TaNbWSe5S (Cm)

TaNbWSe5S was derived from TaNbWS6 (Cm; itself made from WS2 by substitution) by replacing 83.3% of the S by Se in an ordered pattern.

Structure relaxed by PBE+D3(BJ) in a DFT program. Also run on that structure: r2SCAN+D3(BJ)-ATM.

Computing times, on virtual CPUs of a shared Intel Xeon (Granite Rapids) server
Method | k-points | One run
PBE+D3(BJ) | 10×5×10 | 6.1 min on 2 CPUs
r2SCAN+D3(BJ)-ATM | 10×5×10 | 3.2 min on 2 CPUs
One run is the wall time to compute the 9-atom cell from scratch, at fixed geometry with those k-points, plus any analysis of its bands, orbitals and charges, which differs between methods.

The density of states is a broadened average over interpolated bands, and can be 20% or more from the value at the Fermi level itself. The formation energy's elemental references include the S8 molecule. A review of the runs doubts the density of states, as the average over energy may be far from the value at the Fermi level itself, and can even change the other way.

Method | Formation energy (eV/atom) | Volume per atom (Å³) | Density of states within 0.4 eV of E_F (states/eV per atom)
PBE+D3(BJ) | −0.814 | 20.27 | 0.38
r2SCAN+D3(BJ)-ATM | n/a | n/a | 0.32

It has no band gap in PBE+D3(BJ), and the states at the Fermi level are mainly Nb d, Se p and Ta d.

Its PBE+D3(BJ) energy of mixing from TaNbWS6 and TaNbWSe6 in the Cm structure is −4 meV/atom.

The crystal is monoclinic (Cm). Its primitive cell in extended XYZ format, in Å:
9
Lattice="0 3.3554 0 -2.8602 0 6.7433 7.9152 -1.6777 0.3454" pbc="T T T"
Se -0.902 1.678 6.592
Se 7.185 0 2.067
Se 0.888 0 4.167
Se 5.302 1.678 4.424
Se 2.534 1.678 6.463
S 3.548 0 2.293
Nb 5.02 1.678 6.945
Ta 1.774 1.678 2.427
W 3.391 0 4.727